Relaxed structures: ZnS

Films of ZnS with (10-10) faces were cut to different thicknesses. Each has the bulk's composition, and bare surfaces. The in-plane lattice was held at the bulk's, and all atoms relaxed.

The (10-10) surface of ZnS (P63mc), 6.7 Å film, relaxed in PBE (GPAW):
16
Lattice="3.8448 0 0 0 12.5824 0 0 0 18.5516" pbc="T T F"
S 0 0.821 6.245
Zn 0 2.881 7.036
Zn 1.922 12.531 7.235
S 1.922 10.232 7.446
S 1.922 4.017 7.605
Zn 1.922 6.198 8.248
Zn 0 9.595 8.495
S 0 7.202 8.881
S 1.922 0.91 9.671
Zn 1.922 3.304 10.056
Zn 0 12.489 10.304
S 0 10.308 10.947
S 0 3.94 11.105
Zn 0 6.24 11.316
Zn 1.922 9.172 11.516
S 1.922 7.112 12.306

The (10-10) surface of ZnS (P63mc), 10.0 Å film, relaxed in PBE (GPAW):
24
Lattice="3.8448 0 0 0 12.5824 0 0 0 21.8825" pbc="T T F"
S 0 0.752 6.272
Zn 0 2.811 7.016
Zn 1.922 12.488 7.319
S 1.922 10.186 7.443
S 1.922 3.974 7.597
Zn 1.922 6.173 8.192
Zn 0 9.716 8.578
S 0 7.2 8.8
S 1.922 0.819 9.702
Zn 1.922 3.138 9.95
Zn 0 0.077 10.803
S 0 10.295 10.919
S 0 4.004 10.963
Zn 0 6.368 11.08
Zn 1.922 9.429 11.932
S 1.922 7.111 12.18
S 0 0.908 13.083
Zn 0 3.425 13.305
Zn 1.922 12.464 13.691
S 1.922 10.265 14.285
S 1.922 3.895 14.439
Zn 1.922 6.197 14.564
Zn 0 9.102 14.867
S 0 7.043 15.61

The (10-10) surface of ZnS (P63mc), 13.3 Å film, relaxed in PBE (GPAW):
32
Lattice="3.8448 0 0 0 12.5824 0 0 0 25.2135" pbc="T T F"
S 0 0.72 6.279
Zn 0 2.78 7.009
Zn 1.922 12.47 7.344
S 1.922 10.165 7.446
S 1.922 3.949 7.59
Zn 1.922 6.152 8.167
Zn 0 9.729 8.596
S 0 7.181 8.772
S 1.922 0.792 9.72
Zn 1.922 3.097 9.924
Zn 0 0.053 10.853
S 0 3.989 10.95
S 0 10.282 10.922
Zn 0 6.357 11.033
Zn 1.922 9.512 12.004
S 1.922 7.141 12.11
S 0 0.849 13.103
Zn 0 3.221 13.21
Zn 1.922 0.066 14.18
S 1.922 3.991 14.292
S 1.922 10.28 14.264
Zn 1.922 6.344 14.361
Zn 0 9.388 15.29
S 0 7.083 15.494
S 1.922 0.889 16.441
Zn 1.922 3.438 16.618
Zn 0 12.443 17.047
S 0 10.24 17.623
S 0 3.874 17.767
Zn 0 6.178 17.869
Zn 1.922 9.071 18.204
S 1.922 7.011 18.935
